Relaxed structures: YSc3C2S2

The amount of As in YSc3C2S2 was varied, by putting it in place of one S atom (next to 3 Sc and 3 Y) in cells of 32 and 16 atoms. In each cell the atoms and the lattice relaxed.

YSc3C2S2 (P3m1), relaxed in HSE06 (VASP):
{"group": "P3m1", "cell": {"a": 3.512, "c": 12.159}, "sites": [["C", "1c", "2/3", "1/3", 0.4011], ["C", "1c", "2/3", "1/3", 0.8881], ["S", "1a", 0, 0, 0.6444], ["S", "1b", "1/3", "2/3", 0.1587], ["Sc", "1a", 0, 0, 0.3016], ["Sc", "1b", "1/3", "2/3", 0.4997], ["Sc", "1b", "1/3", "2/3", 0.7879], ["Y", "1a", 0, 0, 0.9991]]}

As substituting for S (next to 3 Sc and 3 Y) in YSc3C2S2 (P3m1), 12.5% As, relaxed in r2SCAN (our DFT code):
{"group": "P3m1", "cell": {"a": 7.037, "c": 12.256}, "sites": [["As", "1a", 0, 0, 0.1598], ["C", "1c", "2/3", "1/3", 0.4026], ["C", "1c", "2/3", "1/3", 0.8855], ["C", "3d", 0.1675, 0.3349, 0.8855], ["C", "3d", 0.1679, 0.3358, 0.4033], ["S", "1b", "1/3", "2/3", 0.6443], ["S", "3d", 0.333, 0.1665, 0.6441], ["S", "3d", 0.5003, 0.0006, 0.1592], ["Sc", "1a", 0, 0, 0.5003], ["Sc", "1a", 0, 0, 0.7867], ["Sc", "1b", "1/3", "2/3", 0.3027], ["Sc", "3d", 0.0017, 0.5008, 0.7859], ["Sc", "3d", 0.0018, 0.5009, 0.5016], ["Sc", "3d", 0.3364, 0.1682, 0.3029], ["Y", "1b", "1/3", "2/3", 0.999], ["Y", "3d", 0.335, 0.1675, 0.998]]}

As substituting for S (next to 3 Sc and 3 Y) in YSc3C2S2 (P3m1), 12.5% As, relaxed in PBEsol (our DFT code):
{"group": "P3m1", "cell": {"a": 6.957, "c": 12.147}, "sites": [["As", "1a", 0, 0, 0.1598], ["C", "1c", "2/3", "1/3", 0.4031], ["C", "1c", "2/3", "1/3", 0.8848], ["C", "3d", 0.1675, 0.3349, 0.8852], ["C", "3d", 0.1678, 0.3356, 0.4034], ["S", "1b", "1/3", "2/3", 0.6442], ["S", "3d", 0.3329, 0.1665, 0.6439], ["S", "3d", 0.5005, 0.001, 0.1594], ["Sc", "1a", 0, 0, 0.5008], ["Sc", "1a", 0, 0, 0.7861], ["Sc", "1b", "1/3", "2/3", 0.3024], ["Sc", "3d", 0.0016, 0.5008, 0.7852], ["Sc", "3d", 0.0019, 0.5009, 0.5022], ["Sc", "3d", 0.3371, 0.1685, 0.3031], ["Y", "1b", "1/3", "2/3", 0.9995], ["Y", "3d", 0.3354, 0.1677, 0.9981]]}

As substituting for S (next to 3 Sc and 3 Y) in YSc3C2S2 (P3m1), 12.5% As, relaxed in HSE06 (VASP):
{"group": "P3m1", "cell": {"a": 7.018, "c": 12.25}, "sites": [["As", "1a", 0, 0, 0.1592], ["C", "1c", "2/3", "1/3", 0.4022], ["C", "1c", "2/3", "1/3", 0.8862], ["C", "3d", 0.1675, 0.335, 0.8859], ["C", "3d", 0.1679, 0.3358, 0.4033], ["S", "1b", "1/3", "2/3", 0.6444], ["S", "3d", 0.3331, 0.1666, 0.6442], ["S", "3d", 0.5002, 0.0004, 0.1587], ["Sc", "1a", 0, 0, 0.5], ["Sc", "1a", 0, 0, 0.7872], ["Sc", "1b", "1/3", "2/3", 0.3027], ["Sc", "3d", 0.0017, 0.5009, 0.7866], ["Sc", "3d", 0.0021, 0.5011, 0.5013], ["Sc", "3d", 0.3368, 0.1684, 0.3032], ["Y", "1b", "1/3", "2/3", 0.9985], ["Y", "3d", 0.335, 0.1675, 0.9974]]}

As substituting for S (next to 3 Sc and 3 Y) in YSc3C2S2 (P3m1), 25% As, relaxed in r2SCAN (our DFT code):
16
Lattice="3.5026 0 0 -1.7513 3.0333 0 0 0 24.9167" pbc="T T T"
As 0 2.022 1.977
Sc 0 0 3.983
C 1.751 1.011 5.191
Sc 0 2.022 6.406
S 0 0 8.155
Sc 0 2.022 9.902
C 1.751 1.011 11.123
Y 0 0 12.493
S 0 2.022 14.439
Sc 0 0 16.175
C 1.751 1.011 17.39
Sc 0 2.022 18.6
S 0 0 20.352
Sc 0 2.022 22.096
C 1.751 1.011 23.32
Y 0 0 24.691

As substituting for S (next to 3 Sc and 3 Y) in YSc3C2S2 (P3m1), 25% As, relaxed in PBEsol (our DFT code):
16
Lattice="3.4603 0 0 -1.7302 2.9967 0 0 0 24.7395" pbc="T T T"
As 0 1.998 1.963
Sc 0 0 3.978
C 1.73 0.999 5.167
Sc 0 1.998 6.386
S 0 0 8.106
Sc 0 1.998 9.834
C 1.73 0.999 11.044
Y 0 0 12.415
S 0 1.998 14.339
Sc 0 0 16.052
C 1.73 0.999 17.263
Sc 0 1.998 18.465
S 0 0 20.196
Sc 0 1.998 21.914
C 1.73 0.999 23.136
Y 0 0 24.496

As substituting for S (next to 3 Sc and 3 Y) in YSc3C2S2 (P3m1), 25% As, relaxed in HSE06 (our DFT code):
16
Lattice="3.4946 0 0 -1.7473 3.0264 0 0 0 24.8764" pbc="T T T"
As 0 2.018 1.974
Sc 0 0 3.975
C 1.747 1.009 5.187
Sc 0 2.018 6.386
S 0 0 8.147
Sc 0 2.018 9.891
C 1.747 1.009 11.108
Y 0 0 12.468
S 0 2.018 14.414
Sc 0 0 16.151
C 1.747 1.009 17.361
Sc 0 2.018 18.563
S 0 0 20.318
Sc 0 2.018 22.069
C 1.747 1.009 23.28
Y 0 0 24.649
